Tetragonal Cr4MnB2As from first principles

The starting structure is that of Mn5B2P (I4/mcm), with the Mn on one of its sites replaced by Cr, and P replaced by As.

VASP relaxed the atoms and the lattice in PBE, with PBE PAW potentials (B, Cr_pv, Mn_pv, As), a 520 eV cutoff, Gaussian smearing of 0.1 eV and 7×7×7 k-points along the computed cell's own vectors. The spins are collinear and spin–orbit coupling is left out, so no moment has an orbital part. An atom's moment is the part within a sphere round it, so the atoms' moments needn't add up to the cell's. In a test, such moments on V to Ni lay typically 0.2 to 0.4 μB from measured ordered moments. In a test, a search of spin orders like the one below ended with antiparallel spins for three in four known antiferromagnets, and with parallel ones for seven in eight ferromagnets.

Computing times, on virtual CPUs of a shared Intel Xeon server
Method | k-points | Work | Runs | Total CPU time
PBE (VASP) | 7×7×7 | 1 cell of 16 atoms, relaxed | 6 | 2.6 h
A total includes any relaxation, mostly from another method's geometry, and further runs for band edges, spin states, other properties or references, whose cells and meshes can differ.

The PBE formation energy is against the pure elements, each relaxed by the same method, and has no fitted corrections. In a test on known compounds, such values lay typically 0.05 eV per atom from measured enthalpies, and over 0.18 in one case of ten. It doesn't show whether the crystal is stable against other compounds.

The crystal is tetragonal (I4/mcm). Its 16-atom cell in extended XYZ format, in Å:
16
Lattice="-2.7912 2.7912 5.3483 2.7912 -2.7912 5.3483 2.7912 2.7912 -5.3483" pbc="T T T"
B 2.129 -0.662 5.348
B 0.662 2.129 5.348
B 2.129 0.662 0
B 0.662 3.453 0
Cr -0.931 1.86 3.928
Cr -0.931 1.86 6.768
Cr 3.723 0.931 -1.42
Cr 1.86 0.931 3.928
Cr 0.931 1.86 -1.42
Cr 0.931 1.86 1.42
Cr 1.86 0.931 6.768
Cr 3.723 0.931 1.42
Mn 0 0 5.348
Mn 0 0 0
As 0 0 2.674
As 0 0 8.022

Spin moments in μB, in the same order of atoms:
PBE: 0.00 0.00 0.00 0.00 0.00 0.00 0.00 0.00 0.00 0.00 0.00 0.00 1.77 −1.77 0.00 0.00

Property | Method and value
Net spin moment of the 16-atom cell | PBE gives 0.00 μB
Formation energy | PBE gives −0.298 eV/atom
Volume | PBE gives 10.42 Å³ per atom

In PBE the state given has antiparallel spins that cancel, and no gap or one of under 0.1 eV. Its spins started with sizes of 4 μB on Mn. The crystal was first relaxed from a start with parallel spins, and one other pattern of signs was then tried at that geometry. That lay 19 meV per atom of Mn below the first state, so it was relaxed in its turn and is the one given. The first had parallel spins, with a net moment of 5.77 μB for this cell. An order that wasn't tried may lie lower. The relaxation kept the symmetry of the atoms and their starting spins. Any distortions of under 0.02 Å were then averaged out.